Crystal record: RuPt3GeSi3 (Pm)

This crystal was derived from IrPt3GeSi3 (Pm; itself made from PtSi by substitution) by replacing Ir by Ru.

Structure relaxed by PBE in the program VASP. Relaxed separately: the machine-learned potential PET-OMat-S.

Computing times, on virtual CPUs of a shared server
Method | k-points | One run
PBE (VASP) | 7×10×6 | 2 min on 2 CPUs
r2SCAN (VASP) | 7×10×6 | 2.9 min on 8 CPUs
PET-OMat-S | n/a | under 1 s on 1 CPU
One run is the wall time to compute the 8-atom cell from scratch, at fixed geometry with those k-points, plus any analysis of its bands, orbitals and charges, which differs between methods.

The density of states is a broadened average over interpolated bands, and can be 20% or more from the value at the Fermi level itself.

Property | Method and value
Formation energy (eV/atom) | PBE gives −0.623, PET-OMat-S gives −0.610
Volume per atom (Å³) | PBE gives 15.30, PET-OMat-S gives 15.28
Bulk modulus (GPa) | PET-OMat-S gives 177
Density of states at E_F (states/eV per atom) | PBE gives 0.21

It has no band gap in PBE, and the states at the Fermi level are mainly Ru d and Pt d.

At 0 K, PET-OMat-S finds it unstable, with imaginary vibration in a supercell of 64 atoms (down to 49i cm⁻¹).

The crystal is monoclinic (Pm). Its primitive cell in fractional coordinates:
a, b, c = 5.538, 3.591, 6.155 Å; α, β, γ = 90°, 89.57°, 90°
Si 0.6686 0 0.0664
Si 0.3267 0.5 0.9124
Si 0.1875 0 0.426
Ge 0.8044 0.5 0.5914
Ru 0.4963 0 0.699
Pt 0.502 0.5 0.2927
Pt 0.0061 0 0.8117
Pt 0.0083 0.5 0.2004